Crystal record: Cd4ZnS3Te2 (I4mm)

This crystal was modelled from Pb4SnS3Te2 (I4mm; itself made from Pb4SnS5 by substitution) by replacing Pb by Cd, then replacing Sn by Zn.

We optimised the atoms and lattice with plane-wave LDA in VASP, keeping the symmetry. For comparison we relaxed it with the machine-learned potential MACE-MPA-0.

Computing times, on virtual CPUs of a shared server
Method | k-points | One run
LDA (VASP) | 8×8×8 | 3.4 min on 2 CPUs
MACE-MPA-0 | n/a | under 1 s on 1 CPU
One run is the wall time to compute the 10-atom cell from scratch, at fixed geometry with those k-points, plus any analysis of its bands, orbitals and charges, which differs between methods.

A machine-learned potential finds that this structure, once disturbed, distorts and gains at least 217 meV per atom. The density of states is a broadened average over interpolated bands, and can be 20% or more from the value at the Fermi level itself. The orbitals' densities at the program's own Fermi level add up to more than the LDA density of states. Two such values in three are over 10% too low, and some by half. The formation energy's elemental references include the S8 molecule.

Property | Method and value
Formation energy (eV/atom) | LDA gives −0.370, MACE-MPA-0 gives −0.362
Volume per atom (Å³) | LDA gives 21.78, MACE-MPA-0 gives 24.16
Density of states at E_F (states/eV per atom) | LDA gives 0.18

It has no band gap in LDA, and the states at the Fermi level are mainly Te p, S p and Cd s.

At 0 K, MACE-MPA-0 finds it unstable, with imaginary vibration at the zone centre (down to 151i cm⁻¹).

The crystal is tetragonal, I4mm (No. 107), with a = 3.963 Å, c = 27.733 Å. Its sites are S 2a (0, 0, 0.4930), 2a (0, 0, 0.3093), 2a (0, 0, 0.9045); Zn 2a (0, 0, 0.9901); Te 2a (0, 0, 0.0880), 2a (0, 0, 0.7005); Cd 2a (0, 0, 0.5872), 2a (0, 0, 0.2148), 2a (0, 0, 0.8098), 2a (0, 0, 0.4027).